Relaxed structures: Mg2SeTe

Shear strain was applied to Mg2SeTe between [0001] and [1-100]. The strain is the decrease of the right angle between them, in hundredths of a radian. Indices refer to the conventional cell of the ordered crystal (P3m1). Only the atoms relaxed in the strained cells.

Mg2SeTe (P3m1), relaxed in AM05 (ABINIT):
{"group": "P3m1", "cell": {"a": 4.408, "c": 7.135}, "sites": [["Mg", "1a", 0, 0, 0.0002], ["Mg", "1b", "1/3", "2/3", 0.4604], ["Se", "1b", "1/3", "2/3", 0.0983], ["Te", "1a", 0, 0, 0.6065]]}

Mg2SeTe (P3m1), +2.25% shear strain between [0001] and [1-100], relaxed in r2SCAN (VASP):
{"group": "Cm", "cell": {"a": 7.606, "b": 4.391, "c": 7.137, "beta": 91.29}, "sites": [["Mg", "2a", 0.1666, 0.5, 0.4597], ["Mg", "2a", 0.498, 0.5, 0.9996], ["Se", "2a", 0.1663, 0.5, 0.0992], ["Te", "2a", 0.0025, 0, 0.607]]}

Mg2SeTe (P3m1), +2.25% shear strain between [0001] and [1-100], relaxed in PBEsol (VASP):
{"group": "Cm", "cell": {"a": 7.598, "b": 4.387, "c": 7.102, "beta": 91.29}, "sites": [["Mg", "2a", 0.1667, 0.5, 0.4597], ["Mg", "2a", 0.4978, 0.5, 0.0008], ["Se", "2a", 0.1661, 0.5, 0.0977], ["Te", "2a", 0.0027, 0, 0.6073]]}

Mg2SeTe (P3m1), +4.5% shear strain between [0001] and [1-100], relaxed in r2SCAN (VASP):
{"group": "Cm", "cell": {"a": 7.608, "b": 4.391, "c": 7.138, "beta": 92.58}, "sites": [["Mg", "2a", 0.1668, 0.5, 0.4597], ["Mg", "2a", 0.4957, 0.5, 0.9994], ["Se", "2a", 0.1656, 0.5, 0.0993], ["Te", "2a", 0.0053, 0, 0.6072]]}

Mg2SeTe (P3m1), +4.5% shear strain between [0001] and [1-100], relaxed in PBEsol (VASP):
{"group": "Cm", "cell": {"a": 7.6, "b": 4.387, "c": 7.104, "beta": 92.58}, "sites": [["Mg", "2a", 0.1671, 0.5, 0.4597], ["Mg", "2a", 0.4953, 0.5, 0.0006], ["Se", "2a", 0.1653, 0.5, 0.0977], ["Te", "2a", 0.0057, 0, 0.6075]]}

Mg2SeTe (P3m1), +6.75% shear strain between [0001] and [1-100], relaxed in r2SCAN (VASP):
{"group": "Cm", "cell": {"a": 7.61, "b": 4.391, "c": 7.14, "beta": 93.87}, "sites": [["Mg", "2a", 0.167, 0.5, 0.4597], ["Mg", "2a", 0.4934, 0.5, 0.999], ["Se", "2a", 0.1647, 0.5, 0.0993], ["Te", "2a", 0.0082, 0, 0.6075]]}

Mg2SeTe (P3m1), +6.75% shear strain between [0001] and [1-100], relaxed in PBEsol (VASP):
{"group": "Cm", "cell": {"a": 7.602, "b": 4.387, "c": 7.106, "beta": 93.87}, "sites": [["Mg", "2a", 0.1676, 0.5, 0.4597], ["Mg", "2a", 0.4925, 0.5, 0.0002], ["Se", "2a", 0.1642, 0.5, 0.0977], ["Te", "2a", 0.009, 0, 0.6078]]}

Mg2SeTe (P3m1), +6.75% shear strain between [0001] and [1-100], relaxed in AM05 (ABINIT):
{"group": "Cm", "cell": {"a": 7.639, "b": 4.408, "c": 7.139, "beta": 93.87}, "sites": [["Mg", "2a", 0.1668, 0.5, 0.4604], ["Mg", "2a", 0.4937, 0.5, 0.9995], ["Se", "2a", 0.1649, 0.5, 0.0985], ["Te", "2a", 0.0079, 0, 0.6071]]}
